Relaxed structures: GeSi5

One point defect at a time was put into GeSi5: Ge vacancy; Cu interstitial. The perfect cell has 30 atoms. Its lattice was held, and the atoms relaxed.

A neutral Cu interstitial in GeSi5 (I-4m2), 30-atom cell, relaxed in PBEsol (GPAW):
{"group": "I-4", "cell": {"a": 8.666, "c": 16.417}, "sites": [["Cu", "2b", 0, 0, 0.5], ["Ge", "2c", 0, 0.5, 0.25], ["Ge", "8g", 0.0988, 0.2008, 0.7493], ["Si", "2a", 0, 0, 0], ["Si", "4e", 0, 0, 0.3359], ["Si", "4f", 0, 0.5, 0.5828], ["Si", "8g", 0.0942, 0.7039, 0.1662], ["Si", "8g", 0.0995, 0.6997, 0.8358], ["Si", "8g", 0.1004, 0.699, 0.5001], ["Si", "8g", 0.1019, 0.1982, 0.082], ["Si", "8g", 0.1028, 0.2063, 0.4154]]}
